Relaxed structures: ZrSSe

One point defect at a time was put into ZrSSe: S vacancy; S-on-Se antisite; F interstitial. The perfect cell has 27 atoms. Its lattice was held, and the atoms relaxed.

A neutral S vacancy in ZrSSe (P3m1), 27-atom cell, spin-polarized, relaxed in r2SCAN+D3(BJ) (VASP):
{"group": "R3m", "cell": {"a": 11.182, "c": 18.037}, "sites": [["S", "3a", 0, 0, 0.4725], ["S", "3a", 0, 0, 0.8022], ["S", "18c", 0.0077, 0.3379, 0.8072], ["Se", "9b", 0.1038, 0.2076, 0.9789], ["Se", "9b", 0.1087, 0.2175, 0.3048], ["Se", "9b", 0.1096, 0.5548, 0.3056], ["Zr", "9b", 0.2079, 0.4157, 0.8963], ["Zr", "9b", 0.2214, 0.1107, 0.5502], ["Zr", "9b", 0.2221, 0.4441, 0.5456]]}

A neutral S vacancy in ZrSSe (P3m1), 27-atom cell, spin-polarized, relaxed in PBE+D3(BJ) (GPAW):
{"group": "R3m", "cell": {"a": 11.046, "c": 17.625}, "sites": [["S", "3a", 0, 0, 0.4697], ["S", "3a", 0, 0, 0.7986], ["S", "18c", 0.0082, 0.3386, 0.8038], ["Se", "9b", 0.1038, 0.2077, 0.9814], ["Se", "9b", 0.1091, 0.5545, 0.3091], ["Se", "9b", 0.1091, 0.2183, 0.3089], ["Zr", "9b", 0.2089, 0.4177, 0.8957], ["Zr", "9b", 0.2214, 0.1107, 0.5504], ["Zr", "9b", 0.2218, 0.4437, 0.5448]]}

A neutral S-on-Se antisite in ZrSSe (P3m1), 27-atom cell, relaxed in r2SCAN+D3(BJ) (VASP):
{"group": "R3m", "cell": {"a": 11.182, "c": 18.037}, "sites": [["S", "3a", 0, 0, 0.7425], ["S", "9b", 0.2217, 0.4434, 0.2521], ["S", "9b", 0.2219, 0.4437, 0.5858], ["S", "9b", 0.2221, 0.1111, 0.2528], ["Se", "3a", 0, 0, 0.0856], ["Se", "3a", 0, 0, 0.4193], ["Se", "18c", 0.0004, 0.3342, 0.4191], ["Zr", "9b", 0.11, 0.2201, 0.6632], ["Zr", "9b", 0.1109, 0.5554, 0.9963], ["Zr", "9b", 0.111, 0.2219, 0.9957]]}

A neutral S-on-Se antisite in ZrSSe (P3m1), 27-atom cell, relaxed in PBE+D3(BJ) (GPAW):
{"group": "R3m", "cell": {"a": 11.046, "c": 17.625}, "sites": [["S", "3a", 0, 0, 0.7458], ["S", "9b", 0.2217, 0.4434, 0.5825], ["S", "9b", 0.2218, 0.4436, 0.2492], ["S", "9b", 0.222, 0.111, 0.2496], ["Se", "3a", 0, 0, 0.0888], ["Se", "3a", 0, 0, 0.4227], ["Se", "18c", 0, 0.3339, 0.4225], ["Zr", "9b", 0.1101, 0.2201, 0.6633], ["Zr", "9b", 0.1108, 0.5554, 0.9961], ["Zr", "9b", 0.111, 0.2219, 0.9952]]}

A neutral F interstitial in ZrSSe (P3m1), 27-atom cell, relaxed in r2SCAN+D3(BJ) (VASP):
{"group": "R3m", "cell": {"a": 11.182, "c": 18.037}, "sites": [["F", "3a", 0, 0, 0.9458], ["S", "9b", 0.0816, 0.5408, 0.6894], ["S", "9b", 0.0976, 0.1952, 0.7153], ["S", "9b", 0.111, 0.5555, 0.028], ["Se", "9b", 0.1986, 0.0993, 0.1825], ["Se", "9b", 0.2034, 0.4068, 0.5392], ["Se", "9b", 0.2198, 0.1099, 0.5306], ["Zr", "3a", 0, 0, 0.0656], ["Zr", "3a", 0, 0, 0.4369], ["Zr", "3a", 0, 0, 0.8235], ["Zr", "18c", 0.0012, 0.3341, 0.4396]]}

A neutral F interstitial in ZrSSe (P3m1), 27-atom cell, relaxed in PBE+D3(BJ) (GPAW):
{"group": "R3m", "cell": {"a": 11.046, "c": 17.625}, "sites": [["F", "3a", 0, 0, 0.9453], ["S", "9b", 0.0808, 0.5404, 0.6872], ["S", "9b", 0.0975, 0.1951, 0.7115], ["S", "9b", 0.1107, 0.5554, 0.0248], ["Se", "9b", 0.1996, 0.0998, 0.1869], ["Se", "9b", 0.2025, 0.405, 0.5417], ["Se", "9b", 0.2191, 0.1096, 0.534], ["Zr", "3a", 0, 0, 0.0677], ["Zr", "3a", 0, 0, 0.436], ["Zr", "3a", 0, 0, 0.8213], ["Zr", "18c", 0.0013, 0.3342, 0.4393]]}
